Tetragonal SrCoSeO2 from first principles

SrCoSeO2 was built from SrCoSO2 (P4/mmm; itself made from SrCoO3 by substitution) by replacing S by Se.

How was it computed?
The geometry is from PBE (GPAW, 800 eV cutoff) under symmetry constraints. Values from the machine-learned potential PET-OMat-S follow a separate relaxation.

Computing times, on virtual CPUs of a shared server
Method | k-points | One run
PBE (GPAW) | 8×8×3 | 2.2 min on 8 CPUs
PET-OMat-S | n/a | under 1 s on 1 CPU
One run is the wall time to compute the 10-atom cell from scratch, at fixed geometry with those k-points, plus any analysis of its bands, orbitals and charges, which differs between methods.

A machine-learned potential finds that this structure, once disturbed, distorts and gains at least 415 meV per atom. The density of states is a broadened average over interpolated bands, and can be 20% or more from the value at the Fermi level itself. Bulk SrCoSeO2 was computed with one antiparallel order, which can lower its symmetry. At its relaxed geometry under PBE, the parallel order ends about 30 meV per magnetic atom higher, and no other order was tried. A review of the runs doubts the density of states, as the average over energy may be far from the value at the Fermi level itself, and can even change the other way.

What does the calculation predict?
Property | Method and value
Formation energy (eV/atom) | PBE gives −0.981
Volume per atom (Å³) | PBE gives 15.91, PET-OMat-S gives 16.34
Density of states within 0.4 eV of E_F (states/eV per atom) | PBE gives 0.75

It has no band gap in PBE, and the states at the Fermi level are mainly Co d and O p.

What is known of its stability?
At 0 K, PET-OMat-S finds it unstable, with imaginary vibration at the zone centre (down to 184i cm⁻¹).

Where are the atoms?
Tetragonal, P4/mmm (No. 123), with a = 4.024 Å, c = 4.915 Å
O 2f (0, 1/2, 0)
Se 1b (0, 0, 1/2)
Co 1a (0, 0, 0)
Sr 1d (1/2, 1/2, 1/2)